Relaxed structures: RhCo2Al3

One point defect at a time was put into RhCo2Al3: Rh vacancy; Co-on-Rh antisite. The perfect cell has 24 atoms. Its lattice was held, and the atoms relaxed.

RhCo2Al3 (P4/mmm), spin-polarized, relaxed in PBEsol:
{"group": "P4/mmm", "cell": {"a": 2.883, "c": 8.596}, "sites": [["Al", "1d", 0.5, 0.5, 0.5], ["Al", "2h", 0.5, 0.5, 0.1785], ["Co", "2g", 0, 0, 0.3385], ["Rh", "1a", 0, 0, 0]]}

A neutral Rh vacancy in RhCo2Al3 (P4/mmm), 24-atom cell, spin-polarized, relaxed in PBEsol:
{"group": "I4/mmm", "cell": {"a": 5.765, "c": 17.193}, "sites": [["Al", "8f", 0.25, 0.25, 0.25], ["Al", "16m", 0.2449, 0.2449, 0.0878], ["Co", "4e", 0, 0, 0.1711], ["Co", "4e", 0, 0, 0.3323], ["Co", "8g", 0, 0.5, 0.1679], ["Rh", "2b", 0, 0, 0.5], ["Rh", "4c", 0, 0.5, 0]]}

A neutral Rh vacancy in RhCo2Al3 (P4/mmm), 24-atom cell, spin-polarized, relaxed in r2SCAN (doubtful):
{"group": "I4/mmm", "cell": {"a": 5.79, "c": 17.157}, "sites": [["Al", "8f", 0.25, 0.25, 0.25], ["Al", "16m", 0.2462, 0.2462, 0.0888], ["Co", "4e", 0, 0, 0.1703], ["Co", "4e", 0, 0, 0.3319], ["Co", "8g", 0, 0.5, 0.168], ["Rh", "2b", 0, 0, 0.5], ["Rh", "4c", 0, 0.5, 0]]}

A neutral Co-on-Rh antisite in RhCo2Al3 (P4/mmm), 24-atom cell, spin-polarized, relaxed in PBEsol:
{"group": "I4/mmm", "cell": {"a": 5.765, "c": 17.193}, "sites": [["Al", "8f", 0.25, 0.25, 0.25], ["Al", "16m", 0.2464, 0.2464, 0.0878], ["Co", "2a", 0, 0, 0], ["Co", "4e", 0, 0, 0.169], ["Co", "4e", 0, 0, 0.3318], ["Co", "8g", 0, 0.5, 0.1688], ["Rh", "2b", 0, 0, 0.5], ["Rh", "4c", 0, 0.5, 0]]}

A neutral Co-on-Rh antisite in RhCo2Al3 (P4/mmm), 24-atom cell, spin-polarized, relaxed in r2SCAN (doubtful):
{"group": "I4/mmm", "cell": {"a": 5.79, "c": 17.157}, "sites": [["Al", "8f", 0.25, 0.25, 0.25], ["Al", "16m", 0.2466, 0.2466, 0.0878], ["Co", "2a", 0, 0, 0], ["Co", "4e", 0, 0, 0.1687], ["Co", "4e", 0, 0, 0.3314], ["Co", "8g", 0, 0.5, 0.1687], ["Rh", "2b", 0, 0, 0.5], ["Rh", "4c", 0, 0.5, 0]]}
